Crystal record: Y2ZnSnO6 (C2/m)

Y2ZnSnO6 was modelled from La2ZnPtO6 (C2/m) by replacing La by Y, then replacing Pt by Sn.

How was it computed?
Structure relaxed by HSE06 in the program VASP. Relaxed separately: r2SCAN (VASP) and the machine-learned potential SevenNet-l3i5+D3(BJ).

Computing times, on virtual CPUs of a shared Intel Xeon server
Method | k-points | One run
HSE06 (VASP) | 3×3×3 | not given
r2SCAN (VASP) | 6×6×6 | not given
SCAN (GPAW) | 6×6×6 | 12 min on 6 CPUs
MGGAC (VASP) | 6×6×6 | not given
r2SCANh (VASP) | 3×3×3 | not given
HSE06+BSE (VASP) | 6×6×6 | not given
SevenNet-l3i5+D3(BJ) | n/a | under 1 s on 1 CPU
One run is the wall time to compute the 10-atom cell from scratch, at fixed geometry with those k-points, plus any analysis of its bands, orbitals and charges, which differs between methods. Semilocal runs correct the energies, forces and stresses of HSE06 (VASP) for a coarse k-mesh, and a single run's time leaves them out. The time of a method with +BSE in its name includes its semilocal bands and screening, but not the run whose gap it borrows.

A machine-learned potential finds that this structure, once disturbed, distorts and gains at least 13 meV per atom. The HSE06 k-mesh is coarse, which can put its gap about 0.05 eV off.

Where are the atoms?
The crystal is monoclinic (C2/m). Its primitive cell in POSCAR format:
Y2ZnSnO6
1.0
4.9926 -2.7641 0.1756
4.9926 2.7641 0.1756
-3.1623 0 4.4043
O Zn Y Sn
6 1 2 1
Direct
0.2671 0.2671 0.1305
0.7329 0.7329 0.8695
0.8293 0.3285 0.3297
0.1707 0.6715 0.6703
0.6715 0.1707 0.6703
0.3285 0.8293 0.3297
0 0 0
0.2515 0.2515 0.7142
0.7485 0.7485 0.2858
0.5 0.5 0.5

What does the calculation predict?
Property | HSE06 | r2SCAN | SevenNet-l3i5+D3(BJ)
Band gap (eV) | 4.26 | 3.23 | n/a
Formation energy (eV/atom) | −2.630 | −2.783 | −2.557
Volume per atom (Å³) | 12.46 | 12.44 | 12.61
Bulk modulus (GPa) | n/a | n/a | 132
Harmonic-mean electron mass (m_e) | 0.420 | 0.437 | n/a
Harmonic-mean hole mass (m_e) | 0.93 | 0.98 | n/a

In HSE06 the gap is indirect. Excitons were added by the Bethe-Salpeter equation (HSE06+BSE, in VASP), on r2SCAN bands moved rigidly to the gap of HSE06. The equation's k-mesh and limited bands can put its refractive index 5% off, or 10% near the absorption edge. HSE06's gap is often 1 to 3 eV too narrow in a wide-gap crystal, and about 1 eV in a thin film, which puts the excitons too low by as much, and an index up to 15% too high. In HSE06+BSE, the mean refractive index at 589 nm is 2.06.

What is known of its stability?
At 0 K, SevenNet-l3i5+D3(BJ) finds it unstable, with imaginary vibration at the zone centre (down to 101i cm⁻¹).